Relaxed structures: Ga2TeSe

Sheets with different numbers of (0001) layers were taken from layered Ga2TeSe, stacked as in the bulk. Indices refer to the conventional cell of the ordered crystal (P3m1). Each sheet stands free in vacuum, and its atoms and in-plane lattice relaxed.

A sheet of Ga2TeSe (P3m1), 2 layers, relaxed in PBE+D3(BJ) (GPAW):
8
Lattice="3.9355 0 0 -1.9677 3.4082 0 0 0 25.8444" pbc="T T F"
Te 1.968 1.136 6.485
Ga 0 2.272 7.834
Ga 0 2.272 10.284
Se 1.968 1.136 11.393
Se 0 0 14.447
Ga 1.968 1.136 15.558
Ga 1.968 1.136 18.008
Te 0 0 19.357

A sheet of Ga2TeSe (P3m1), 3 layers, relaxed in PBE+D3(BJ) (GPAW):
12
Lattice="3.9362 0 0 -1.9681 3.4089 0 0 0 34.0483" pbc="T T F"
Te 1.968 1.136 6.494
Ga 0 2.273 7.842
Ga 0 2.273 10.292
Se 1.968 1.136 11.401
Se 0 0 14.441
Ga 1.968 1.136 15.548
Ga 1.968 1.136 17.996
Te 0 0 19.344
Te 1.968 1.136 22.648
Ga 0 2.273 23.994
Ga 0 2.273 26.445
Se 1.968 1.136 27.557

A sheet of Ga2TeSe (P3m1), 4 layers, relaxed in PBE+D3(BJ) (GPAW):
16
Lattice="3.9375 0 0 -1.9687 3.4099 0 0 0 41.995" pbc="T T F"
Te 1.969 1.137 6.503
Ga 0 2.273 7.85
Ga 0 2.273 10.3
Se 1.969 1.137 11.409
Se 0 0 14.449
Ga 1.969 1.137 15.555
Ga 1.969 1.137 18.004
Te 0 0 19.35
Te 1.969 1.137 22.645
Ga 0 2.273 23.988
Ga 0 2.273 26.437
Se 1.969 1.137 27.542
Se 0 0 30.582
Ga 1.969 1.137 31.692
Ga 1.969 1.137 34.142
Te 0 0 35.49
